Relaxed structures from a DFT study of interstitial O in AlAs (F-43m)

They can include metastable forms and reference structures, such as a clean host or a free molecule. Learned potentials proposed many of the starting structures, and made any amorphous part.

A periodic cell (Al27As27O, charge -2), relaxed in r2SCAN:
55
Lattice="-8.5181 0 8.5181 0 8.5181 8.5181 -8.5181 8.5181 0" pbc="T T T"
Al -2.836 2.833 0.038
Al -5.688 5.684 0.043
Al -2.83 0.042 2.834
Al -0.037 2.832 2.838
Al -8.476 5.685 2.831
Al -2.838 5.673 2.841
Al -5.683 8.48 2.837
As -4.258 4.249 4.262
As -7.107 7.11 4.278
As -9.917 9.921 4.28
Al -5.688 0.044 5.69
Al -8.482 2.835 5.683
Al -5.678 5.673 5.684
Al -0.042 5.683 5.692
Al -2.835 8.482 5.684
Al -11.351 11.345 5.688
Al -8.518 8.504 5.786
As -10.033 7.003 7.005
As -7.019 10.011 7.022
As -7.112 4.275 7.113
As -4.273 7.111 7.111
As -12.759 9.922 7.121
As -9.921 12.757 7.119
Al -8.518 0.005 8.519
Al -5.683 2.833 8.483
Al -2.829 5.684 8.479
Al -8.517 5.784 8.521
Al -11.252 8.505 8.52
Al -5.782 8.504 8.524
Al -8.517 11.247 8.521
As -12.776 12.785 9.801
As -9.925 4.274 9.927
As -12.762 7.11 9.929
As -15.612 9.944 9.944
As -4.277 9.922 9.921
As -7.114 12.758 9.923
As -9.938 15.618 9.94
As -7 6.998 10.041
As -10.016 10.013 10.018
Al -8.517 8.505 11.255
Al -5.684 11.346 11.354
Al -11.625 11.631 11.623
Al -13.918 13.926 11.641
As -9.928 7.109 12.765
As -12.778 9.81 12.777
As -7.118 9.923 12.76
As -15.754 12.782 12.784
O -12.776 12.777 12.78
As -9.802 12.784 12.773
As -12.777 15.766 12.781
Al -13.934 11.626 13.936
Al -11.64 13.924 13.916
As -9.943 9.946 15.612
As -15.616 15.618 15.617
As -12.782 12.783 15.756

A periodic cell (Al27As27O), relaxed in r2SCAN:
55
Lattice="-8.5181 0 8.5181 0 8.5181 8.5181 -8.5181 8.5181 0" pbc="T T T"
Al -2.877 2.878 0.006
Al -0.142 0.005 0.142
Al -2.843 0.096 2.839
Al -5.703 2.844 2.87
Al -2.843 5.679 2.861
Al -5.697 8.497 2.859
Al -8.511 11.386 2.879
As -4.266 4.254 4.274
As -7.113 7.073 4.275
As -9.927 9.958 4.291
Al -5.692 5.654 5.699
Al -8.518 8.501 5.691
Al -2.845 8.497 5.705
Al -11.377 11.348 5.697
Al -8.501 14.208 5.712
Al -5.919 0.038 5.886
As -7.105 4.224 7.114
As -9.929 7.064 7.096
As -4.267 7.074 7.117
As -12.785 9.886 7.082
As -7.089 9.928 7.1
As -9.934 12.753 7.1
Al -8.511 5.658 8.536
Al -11.371 8.471 8.512
Al -5.68 8.5 8.529
Al -14.222 11.265 8.494
Al -8.519 11.331 8.526
Al -11.374 14.143 8.514
Al -5.711 14.217 8.522
As -9.916 9.869 9.923
As -4.295 9.971 9.938
As -12.757 12.628 9.857
As -7.103 12.764 9.941
As -9.946 4.264 9.958
As -12.791 7.086 9.955
As -7.07 7.065 9.953
As -15.653 9.926 9.982
As -10.032 15.559 10.028
Al -14.155 14.051 11.231
Al -11.342 11.273 11.345
Al -8.499 8.478 11.381
Al -8.518 14.154 11.379
As -12.509 15.319 12.51
As -9.935 7.087 12.803
As -12.782 9.911 12.793
As -7.112 9.93 12.793
As -9.883 12.658 12.761
As -15.59 12.807 12.791
O -13.861 15.637 13.668
Al -8.516 11.301 14.229
Al -14.191 11.354 14.197
Al -11.235 14.073 14.186
As -12.797 12.814 15.603
As -9.983 9.939 15.661
As -15.802 15.631 15.806

A periodic cell (Al27As27O, charge -1, atomic moments summing to 0.5 μB), relaxed in r2SCAN:
55
Lattice="-8.5181 0 8.5181 0 8.5181 8.5181 -8.5181 8.5181 0" pbc="T T T"
Al -2.83 2.824 0.043
Al -5.685 5.697 0.038
Al -2.831 0.041 2.834
Al -5.675 2.832 2.844
Al -0.042 2.823 2.83
Al -8.483 5.696 2.836
Al -2.833 5.671 2.838
Al -5.699 8.477 2.821
As -4.258 4.26 4.263
As -7.107 7.109 4.281
As -9.927 9.926 4.276
Al -5.687 0.041 5.69
Al -8.478 2.824 5.691
Al -5.682 5.672 5.688
Al -0.034 5.695 5.688
Al -2.819 8.478 5.702
Al -11.358 11.347 5.681
Al -8.547 8.492 5.754
As -10.032 6.976 7.004
As -7.112 4.271 7.112
As -4.277 7.11 7.111
As -12.761 9.924 7.112
As -7.07 9.959 7.073
As -9.937 12.778 7.1
Al -5.689 2.823 8.478
Al -2.832 5.695 8.485
Al -8.517 5.765 8.52
Al -11.28 8.491 8.491
Al -8.517 11.354 8.522
Al -8.519 17.031 8.522
Al -5.755 8.491 8.552
As -12.776 12.772 9.791
As -9.925 4.271 9.925
As -12.757 7.109 9.931
As -15.617 9.941 9.938
As -4.274 9.926 9.93
As -7.097 12.78 9.942
As -9.942 15.617 9.944
As -7 6.974 10.038
As -9.963 9.958 9.969
Al -8.486 8.49 11.288
Al -11.649 11.676 11.648
Al -13.926 13.939 11.631
As -9.929 7.109 12.761
As -12.778 9.787 12.779
As -7.107 9.928 12.764
As -15.764 12.772 12.78
O -12.778 12.805 12.779
As -9.794 12.771 12.777
As -12.779 15.767 12.779
Al -13.911 11.674 13.91
Al -11.633 13.94 13.924
As -9.937 9.942 15.619
As -15.613 15.618 15.615
As -12.781 12.772 15.765

A periodic cell (Al27As27O), relaxed in r2SCAN:
55
Lattice="-8.5181 0 8.5181 0 8.5181 8.5181 -8.5181 8.5181 0" pbc="T T T"
Al -0.03 0.192 0.223
O -8.319 9.964 1.668
Al -0.241 2.744 2.788
Al -5.673 2.846 2.845
Al -8.495 5.697 2.836
As -7.068 7.158 4.222
As -4.256 4.271 4.268
As -10.045 9.904 4.329
Al -2.869 2.847 5.717
Al -8.488 2.85 5.687
Al -5.654 5.734 5.659
Al -8.512 8.535 5.669
As -7.074 4.313 7.079
As -9.919 7.095 7.077
As -4.22 7.121 7.103
As -12.765 9.9 7.11
As -7.089 9.937 7.093
As -9.921 12.767 7.092
Al -5.504 3.03 8.433
Al -8.509 5.697 8.517
Al -11.308 8.501 8.527
Al -5.66 8.527 8.517
Al -8.501 11.358 8.52
Al -11.279 14.244 8.511
As -15.007 9.679 9.573
As -9.972 4.293 9.893
As -12.703 7.031 9.91
As -7.085 7.103 9.933
As -9.906 9.931 9.943
As -4.256 9.951 9.94
As -7.09 12.785 9.941
As -12.671 12.855 9.964
As -9.933 15.645 9.981
Al -14.216 14.164 11.347
Al -11.328 5.662 11.368
Al -13.983 8.453 11.412
Al -8.494 8.511 11.373
Al -2.899 8.487 11.387
Al -11.297 11.363 11.366
As -15.655 12.625 12.638
As -9.903 7.074 12.78
As -12.67 9.939 12.823
As -7.083 9.943 12.791
As -9.9 12.803 12.792
As -12.84 15.591 12.804
Al -16.988 14.112 14.143
Al -11.26 8.511 14.241
Al -14.199 11.331 14.157
Al -11.365 14.197 14.19
Al -14.264 16.99 14.251
As -9.892 9.981 15.647
As -12.815 12.786 15.578
As -15.741 15.605 15.638
Al -11.387 11.382 17.004
Al -14.235 14.218 16.997

A periodic cell (Al27As27O), relaxed in r2SCAN:
55
Lattice="-8.5181 0 8.5181 0 8.5181 8.5181 -8.5181 8.5181 0" pbc="T T T"
Al -8.505 11.325 2.839
Al -2.833 5.645 2.857
As -6.996 7.074 4.102
As -9.966 9.963 4.213
As -4.281 4.243 4.252
Al -8.492 8.46 5.413
Al -2.836 2.851 5.66
Al -11.277 5.712 5.692
Al -5.692 5.69 5.652
Al -14.191 8.508 5.687
Al -2.842 8.499 5.671
Al -5.736 11.25 5.68
Al -8.51 14.173 5.673
O -9.502 7.115 5.884
As -7.141 4.314 7.095
As -4.265 7.08 7.088
As -7.202 9.801 7.05
As -12.805 9.991 7.083
As -9.939 12.769 7.094
As -10.279 6.842 7.566
Al -5.705 2.89 8.506
Al -5.712 8.473 8.501
Al -8.522 11.317 8.481
Al -2.875 11.327 8.485
Al -11.356 14.191 8.516
Al -11.431 8.68 8.613
Al -8.506 5.593 8.686
As -12.741 7.042 9.892
As -15.603 9.937 9.909
As -4.293 9.906 9.907
As -7.085 12.735 9.883
As -12.773 12.784 9.948
As -9.934 15.611 9.93
As -9.971 4.165 9.988
As -7.075 7.074 9.999
As -9.92 9.988 9.996
Al -14.126 8.511 11.268
Al -2.85 8.515 11.335
Al -5.686 11.332 11.338
Al -8.493 14.167 11.308
Al -8.517 8.506 11.381
Al -11.356 11.39 11.4
Al -14.158 14.18 11.416
As -9.937 7.079 12.779
As -12.773 9.914 12.757
As -7.095 9.937 12.792
As -15.613 12.743 12.782
As -9.911 12.796 12.782
As -12.74 15.625 12.815
Al -8.525 11.357 14.202
As -12.81 12.694 15.529
As -9.935 9.921 15.604
As -15.608 15.6 15.607
Al -14.172 14.136 16.971
Al -17.03 17.02 17.023

A periodic cell (Al27As27O, charge -2), relaxed in r2SCAN:
55
Lattice="-8.5181 0 8.5181 0 8.5181 8.5181 -8.5181 8.5181 0" pbc="T T T"
Al -8.519 5.769 2.841
Al -11.307 8.546 2.834
Al -2.868 5.665 2.912
As -4.363 4.178 4.159
As -7.07 7.119 4.271
As -9.943 9.987 4.261
Al -8.515 8.545 5.624
Al -5.673 0.04 5.689
Al -8.513 2.875 5.697
Al -2.828 2.975 5.67
Al -11.35 5.717 5.667
Al -5.566 5.7 5.67
Al -0.068 5.666 5.709
Al -2.866 8.459 5.707
As -7.092 9.978 6.916
As -7.077 4.308 7.078
As -9.926 7.143 7.091
As -12.757 9.988 7.074
As -4.347 7.199 7.186
As -9.831 12.694 7.208
Al -2.829 5.701 8.407
Al -8.516 0.025 8.506
Al -11.306 2.88 8.497
Al -5.669 2.873 8.504
Al -8.509 5.691 8.508
Al -14.177 5.764 8.501
Al -11.374 8.558 8.512
Al -5.966 8.888 8.796
Al -8.19 11.119 8.793
O -7.018 10.062 9.846
As -9.935 4.307 9.939
As -12.747 7.127 9.944
As -7.118 7.052 9.947
As -15.606 9.967 9.929
As -4.088 9.974 9.928
As -12.762 12.827 9.912
As -7.094 12.996 9.931
As -9.948 15.639 9.911
As -10.025 9.963 9.952
Al -5.965 11.113 11.021
Al -5.675 5.694 11.339
Al -8.448 8.628 11.28
Al -11.381 11.394 11.348
Al -8.513 2.868 11.351
Al -14.184 8.543 11.358
As -9.918 7.136 12.758
As -12.748 9.958 12.779
As -15.619 12.828 12.769
As -9.928 12.815 12.764
As -12.775 15.659 12.759
As -7.118 9.96 12.859
Al -14.177 11.399 14.14
As -9.939 9.958 15.588
As -12.771 12.814 15.608
As -15.62 15.647 15.587

A periodic cell (Al27As27O, charge -2), relaxed in r2SCAN:
55
Lattice="-8.5181 0 8.5181 0 8.5181 8.5181 -8.5181 8.5181 0" pbc="T T T"
Al -2.834 0.099 2.81
Al -5.576 2.83 2.812
Al -2.89 5.599 2.865
Al -8.579 11.295 2.866
As -7.098 7.105 4.023
As -4.359 4.326 4.338
As -9.838 9.814 4.354
Al -2.833 2.827 5.552
Al -5.95 6.041 5.915
Al -8.168 8.264 5.911
O -6.944 7.268 6.904
As -9.952 12.768 7.047
As -7.126 4.219 7.095
As -9.986 7.084 7.097
As -4.063 7.108 7.068
As -12.765 9.957 7.058
As -7.099 10.152 7.066
Al -5.955 8.26 8.134
Al -5.679 2.842 8.475
Al -8.538 5.668 8.504
Al -11.364 8.519 8.479
Al -8.523 11.423 8.497
Al -11.302 14.193 8.49
Al -2.894 11.294 8.554
As -4.377 9.82 9.822
As -9.969 4.218 9.94
As -12.743 7.088 9.908
As -15.618 9.965 9.903
As -9.93 9.95 9.903
As -12.774 12.797 9.9
As -7.073 12.765 9.925
As -9.946 15.639 9.915
As -7.132 7.082 9.957
Al -5.683 5.701 11.332
Al -14.175 8.53 11.267
Al -8.507 8.52 11.338
Al -11.354 11.368 11.326
Al -8.52 14.191 11.267
As -9.935 7.089 12.72
As -12.774 9.944 12.744
As -7.082 9.955 12.737
As -15.623 12.784 12.719
As -9.927 12.795 12.745
As -12.764 15.637 12.735
Al -11.298 8.532 14.148
Al -8.52 5.673 14.163
Al -5.672 8.524 14.164
Al -14.177 11.42 14.151
Al -8.502 11.356 14.168
Al -11.361 14.218 14.171
As -9.929 9.964 15.592
As -12.745 12.783 15.594
As -15.609 15.614 15.586
Al -8.515 8.519 17.008
Al -14.186 14.188 17.013

A periodic cell (Al64As64O, charge -2), relaxed in r2SCAN:
129
Lattice="-11.3574 0 11.3574 0 11.3574 11.3574 -11.3574 11.3574 0" pbc="T T T"
Al -5.67 5.668 0.038
Al -8.534 8.531 0.043
As -4.254 4.256 4.253
As -7.1 7.098 4.259
As -9.942 9.944 4.255
As -12.776 12.779 4.254
Al -5.666 0.044 5.665
Al -5.676 5.675 5.675
Al -0.041 5.668 5.669
Al -14.153 8.532 5.663
Al -8.521 8.52 5.675
Al -11.359 11.361 5.689
Al -14.194 14.194 5.689
Al -8.528 14.158 5.668
As -7.098 4.261 7.098
As -9.937 7.097 7.097
As -4.26 7.097 7.099
As -7.099 9.936 7.098
As -12.77 9.955 7.104
As -15.598 12.783 7.107
As -9.953 12.773 7.105
As -12.782 15.6 7.106
Al -8.532 0.045 8.531
Al -14.158 5.669 8.526
Al -8.521 5.674 8.521
Al -11.361 8.519 8.519
Al -5.676 8.52 8.521
Al -0.045 8.53 8.534
Al -8.52 11.361 8.519
Al -17.035 14.191 8.52
Al -5.669 14.159 8.527
Al -14.192 17.032 8.521
Al -14.24 11.311 8.563
Al -11.316 14.236 8.566
As -15.724 9.836 9.83
As -9.844 15.716 9.841
As -9.944 4.256 9.943
As -7.097 7.098 9.937
As -9.942 9.942 9.941
As -4.255 9.944 9.942
As -12.778 12.772 9.926
As -15.612 15.612 9.942
As -12.773 7.107 9.951
As -18.448 12.784 9.956
As -7.106 12.774 9.952
As -12.784 18.447 9.957
Al -14.243 8.565 11.311
Al -16.991 11.311 11.314
Al -8.567 14.237 11.315
Al -11.319 16.987 11.319
Al -11.361 5.692 11.36
Al -8.519 8.519 11.36
Al -11.37 11.364 11.371
Al -5.691 11.361 11.359
Al -19.866 14.195 11.361
Al -14.187 14.18 11.367
Al -17.033 17.033 11.362
Al -14.194 19.867 11.36
As -12.778 4.258 12.776
As -15.603 7.107 12.781
As -9.952 7.108 12.772
As -12.777 9.921 12.777
As -18.449 9.955 12.783
As -7.106 9.955 12.77
As -21.3 12.779 12.778
As -15.628 12.773 12.776
As -9.925 12.772 12.778
As -4.256 12.779 12.775
As -18.448 15.6 12.772
As -12.777 15.619 12.777
As -7.106 15.6 12.78
As -15.597 18.448 12.77
As -9.957 18.448 12.783
As -12.777 21.303 12.777
Al -14.194 5.692 14.194
Al -8.528 5.668 14.156
Al -17.035 8.519 14.193
Al -5.663 8.531 14.152
Al -11.311 8.564 14.243
Al -8.563 11.31 14.242
Al -19.865 11.361 14.194
Al -14.184 11.364 14.185
Al -2.844 11.355 14.201
Al -22.709 14.205 14.202
Al -16.988 14.237 14.238
Al -11.367 14.179 14.187
Al -5.689 14.195 14.193
Al -14.236 16.987 14.236
Al -8.521 17.032 14.192
Al -11.36 19.867 14.194
As -18.454 18.461 15.467
As -12.782 7.107 15.602
As -15.613 9.942 15.613
As -18.449 12.773 15.601
As -12.776 12.774 15.629
As -7.107 12.784 15.598
As -21.29 15.623 15.622
As -9.942 15.612 15.612
As -12.771 18.449 15.597
As -15.619 21.296 15.618
As -9.831 9.834 15.726
As -15.713 15.717 15.711
Al -14.194 8.519 17.035
Al -11.314 11.311 16.992
Al -17.035 11.361 17.034
Al -14.24 14.238 16.987
Al -8.52 14.192 17.034
Al -11.362 17.033 17.033
Al -17.309 17.313 17.306
Al -19.596 19.599 17.316
As -12.785 9.954 18.449
As -15.602 12.773 18.448
As -9.957 12.785 18.447
As -12.773 15.601 18.447
As -18.456 15.476 18.455
As -21.444 18.459 18.459
O -18.456 18.458 18.455
As -15.469 18.461 18.451
As -18.457 21.449 18.456
Al -19.607 17.309 19.606
Al -17.32 19.597 19.592
Al -14.196 11.361 19.864
Al -11.361 14.196 19.865
As -12.779 12.779 21.298
As -15.622 15.624 21.289
As -21.294 21.295 21.292
As -18.461 18.46 21.442
Al -11.353 11.355 22.709
Al -14.203 14.205 22.708

A periodic cell (Al64As64O), relaxed in r2SCAN:
129
Lattice="-11.3574 0 11.3574 0 11.3574 11.3574 -11.3574 11.3574 0" pbc="T T T"
Al -0.115 0.024 0.109
Al -2.852 5.686 2.846
Al -5.693 8.52 2.844
Al -8.533 11.361 2.846
Al -0.023 2.847 2.864
As -4.27 4.262 4.265
As -7.114 7.095 4.256
As -9.947 9.932 4.26
As -12.798 12.774 4.275
Al -5.625 0.049 5.618
Al -8.533 2.854 5.697
Al -2.842 2.853 5.689
Al -5.687 5.685 5.68
Al -8.525 8.515 5.681
Al -2.841 8.52 5.683
Al -11.367 11.35 5.68
Al -5.684 11.355 5.68
Al -8.526 14.191 5.679
Al -11.352 17.051 5.698
As -7.107 4.273 7.104
As -9.943 7.093 7.099
As -4.259 7.097 7.099
As -12.784 9.922 7.095
As -7.099 9.932 7.098
As -15.62 12.793 7.113
As -9.941 12.766 7.097
As -12.772 15.62 7.104
Al -5.702 2.847 8.526
Al -8.53 5.678 8.531
Al -11.365 8.506 8.522
Al -5.678 8.515 8.518
Al -14.201 11.344 8.513
Al -8.52 11.348 8.518
Al -2.844 11.358 8.527
Al -11.357 14.189 8.516
Al -5.68 14.19 8.518
Al -14.199 17.03 8.519
Al -8.747 0.117 8.724
As -12.789 7.086 9.939
As -7.097 7.097 9.939
As -15.627 9.922 9.925
As -9.942 9.929 9.938
As -4.258 9.932 9.942
As -12.778 12.764 9.931
As -7.099 12.77 9.936
As -15.616 15.607 9.936
As -9.939 15.613 9.932
As -12.77 18.451 9.922
As -9.955 4.261 9.951
As -18.474 12.799 9.963
Al -14.193 19.86 11.348
Al -8.537 2.841 11.374
Al -11.375 5.676 11.37
Al -14.205 8.51 11.36
Al -8.525 8.505 11.36
Al -17.059 11.341 11.351
Al -11.364 11.344 11.36
Al -5.681 11.35 11.36
Al -14.198 14.182 11.354
Al -8.52 14.192 11.352
Al -2.869 14.204 11.376
Al -17.04 17.021 11.351
Al -11.361 17.03 11.351
As -12.796 4.26 12.79
As -15.635 7.103 12.779
As -9.945 7.086 12.782
As -18.475 9.938 12.783
As -12.782 9.923 12.781
As -7.099 9.925 12.774
As -21.323 12.79 12.804
As -15.618 12.754 12.766
As -9.938 12.77 12.77
As -4.281 12.774 12.794
As -18.448 15.588 12.76
As -12.773 15.602 12.768
As -7.112 15.626 12.765
As -15.604 18.433 12.757
As -9.941 18.452 12.766
As -12.844 21.272 12.836
Al -11.357 8.511 14.204
Al -14.199 11.345 14.198
Al -8.517 11.347 14.193
Al -2.871 11.352 14.224
Al -17.034 14.174 14.184
Al -11.359 14.183 14.195
Al -5.696 14.212 14.194
Al -19.892 16.97 14.151
Al -14.191 17.015 14.185
Al -8.532 17.032 14.192
Al -17.033 19.84 14.165
Al -11.356 19.866 14.192
As -18.424 18.336 15.518
As -12.779 7.098 15.624
As -15.624 9.935 15.62
As -9.922 9.924 15.625
As -18.46 12.778 15.618
As -12.765 12.752 15.616
As -7.12 12.795 15.616
As -21.309 15.617 15.631
As -15.597 15.577 15.595
As -9.947 15.613 15.613
As -12.766 18.434 15.597
As -15.621 21.251 15.612
Al -19.847 19.735 16.897
Al -14.187 14.17 17.03
Al -17.018 16.98 17.011
Al -11.359 17.027 17.037
Al -14.175 19.841 17.026
Al -11.346 11.344 17.059
As -18.161 20.974 18.155
As -12.775 15.598 18.441
As -15.533 18.343 18.419
As -12.782 9.938 18.467
As -15.618 12.771 18.456
As -9.982 12.825 18.47
As -18.457 15.607 18.452
As -21.276 18.482 18.46
O -19.427 21.485 19.292
Al -11.39 14.213 19.89
Al -19.875 17.033 19.866
Al -14.164 16.976 19.887
Al -16.906 19.741 19.853
Al -22.701 19.906 19.894
As -12.81 12.792 21.317
As -15.638 15.617 21.305
As -18.472 18.482 21.273
As -21.45 21.33 21.448
Al -17.06 17.055 22.705
Al -19.902 19.903 22.705

A periodic cell (Al64As64O, charge -1, atomic moments summing to 0.5 μB), relaxed in r2SCAN:
129
Lattice="-11.3574 0 11.3574 0 11.3574 11.3574 -11.3574 11.3574 0" pbc="T T T"
Al 0.002 -0.002 -0.002
Al -2.838 2.838 0.001
Al -5.663 5.659 0.047
Al -8.53 8.538 0.041
Al -2.841 -0.001 2.841
Al -0.001 2.837 2.838
Al -8.515 5.677 2.84
Al -11.356 8.518 2.84
As -4.262 4.259 4.261
As -7.095 7.101 4.257
As -9.935 9.938 4.261
As -12.779 12.776 4.259
Al -5.665 0.048 5.665
Al -11.356 5.677 5.681
Al -5.68 5.678 5.68
Al -0.047 5.66 5.663
Al -14.156 8.538 5.666
Al -8.517 8.514 5.68
Al -11.362 11.355 5.684
Al -5.676 11.354 5.676
Al -14.2 14.194 5.685
Al -8.543 14.152 5.652
As -7.098 4.256 7.098
As -9.94 7.101 7.102
As -4.258 7.101 7.094
As -7.098 9.936 7.099
As -12.773 9.953 7.109
As -15.6 12.781 7.108
As -9.953 12.766 7.104
As -12.788 15.599 7.105
Al -8.531 0.048 8.531
Al -14.151 5.659 8.534
Al -8.517 5.678 8.516
Al -2.841 5.677 8.516
Al -11.363 8.518 8.522
Al -5.679 8.514 8.518
Al -0.041 8.538 8.531
Al -8.521 11.354 8.52
Al -17.036 14.192 8.518
Al -11.335 14.219 8.545
Al -5.654 14.151 8.544
Al -14.241 11.314 8.558
As -15.722 9.827 9.832
As -9.935 4.259 9.935
As -7.103 7.101 9.939
As -9.942 9.939 9.942
As -4.262 9.939 9.935
As -12.784 12.768 9.936
As -15.618 15.618 9.936
As -9.872 15.676 9.871
As -12.788 18.452 9.95
As -12.773 7.104 9.954
As -18.446 12.781 9.954
As -7.106 12.766 9.953
Al -14.237 8.557 11.316
Al -16.995 11.314 11.313
Al -8.547 14.219 11.335
Al -11.328 17.026 11.328
Al -11.358 5.684 11.357
Al -5.681 5.677 11.356
Al -8.522 8.518 11.363
Al -2.84 8.518 11.356
Al -11.369 11.36 11.369
Al -5.685 11.356 11.362
Al -19.869 14.193 11.355
Al -14.196 14.192 11.358
As -12.777 4.259 12.777
As -15.6 7.104 12.781
As -9.955 7.104 12.771
As -12.776 9.92 12.777
As -18.445 9.953 12.781
As -7.109 9.953 12.773
As -21.295 12.776 12.775
As -15.617 12.768 12.77
As -9.936 12.767 12.785
As -4.259 12.777 12.778
As -18.448 15.599 12.767
As -12.777 15.612 12.777
As -7.106 15.599 12.787
As -15.605 18.453 12.766
As -9.95 18.453 12.787
As -12.778 21.295 12.777
Al -8.534 5.659 14.149
Al -14.197 5.684 14.196
Al -17.032 8.518 14.191
Al -5.666 8.538 14.155
Al -11.316 8.555 14.238
Al -8.559 11.313 14.241
Al -19.869 11.355 14.192
Al -14.185 11.359 14.186
Al -17.008 14.219 14.219
Al -11.358 14.192 14.197
Al -5.686 14.193 14.199
Al -14.226 17.027 14.226
As -18.454 18.446 15.463
As -12.783 7.103 15.599
As -15.612 9.939 15.612
As -18.449 12.765 15.601
As -12.769 12.767 15.618
As -7.109 12.781 15.6
As -21.299 15.618 15.613
As -9.936 15.618 15.618
As -12.767 18.453 15.604
As -15.619 21.296 15.619
As -9.832 9.826 15.722
As -15.682 15.676 15.682
Al -14.191 8.518 17.032
Al -11.313 11.313 16.996
Al -14.219 14.219 17.009
Al -8.518 14.192 17.037
Al -17.338 17.353 17.337
Al -19.606 19.615 17.306
As -12.781 9.953 18.445
As -15.602 12.766 18.449
As -9.954 12.781 18.446
As -12.767 15.599 18.448
As -18.456 15.452 18.456
As -21.448 18.447 18.458
As -15.464 18.447 18.454
O -18.456 18.478 18.456
As -18.456 21.447 18.455
Al -19.577 17.351 19.576
Al -17.308 19.615 19.604
Al -14.192 11.356 19.87
Al -11.355 14.194 19.869
As -12.775 12.777 21.295
As -15.614 15.618 21.298
As -21.293 21.296 21.293
As -18.458 18.446 21.448

A periodic cell (Al27As27O, charge -2), relaxed in r2SCAN:
55
Lattice="-8.5181 0 8.5181 0 8.5181 8.5181 -8.5181 8.5181 0" pbc="T T T"
Al -8.491 8.486 0.035
Al -5.592 2.792 2.862
Al -2.815 5.644 2.863
Al -11.316 8.486 2.851
Al -5.655 8.473 2.949
Al -8.483 11.313 2.866
As -7.2 6.976 4.149
As -4.223 4.227 4.304
As -9.899 9.892 4.29
Al -5.716 5.699 5.63
Al -14.172 8.489 5.694
Al -8.405 8.475 5.692
Al -5.659 11.227 5.693
Al -11.309 11.326 5.703
Al -8.492 14.149 5.701
Al -8.48 2.792 5.757
Al -11.341 5.648 5.765
As -7.044 4.232 7.126
As -9.89 7.075 7.107
As -4.283 7.104 7.064
As -12.743 9.904 7.127
As -9.932 12.774 7.09
As -7.185 10.011 7.179
Al -8.485 5.646 8.537
Al -14.095 5.653 8.523
Al -2.858 5.69 8.494
Al -11.336 8.424 8.527
Al -5.715 8.537 8.462
Al -2.813 11.311 8.529
Al -14.164 11.33 8.56
Al -8.73 11.583 8.899
As -9.919 9.703 9.945
As -4.229 9.875 9.943
As -12.786 12.784 9.938
As -6.847 12.763 9.947
As -9.939 15.623 9.926
As -9.909 4.221 9.958
As -12.756 7.081 9.975
As -7.047 7.064 9.953
As -15.571 9.893 9.973
O -9.674 12.524 10.197
Al -10.97 11.591 11.125
Al -8.736 13.814 11.125
Al -8.487 8.427 11.388
Al -14.173 14.154 11.381
As -12.691 10.013 12.684
As -9.922 7.059 12.827
As -7.079 9.913 12.787
As -15.579 12.732 12.81
As -12.74 15.582 12.806
As -9.916 12.755 13.015
Al -11.405 8.543 14.155
As -9.915 9.874 15.637
As -12.765 12.716 15.618
As -15.579 15.58 15.643
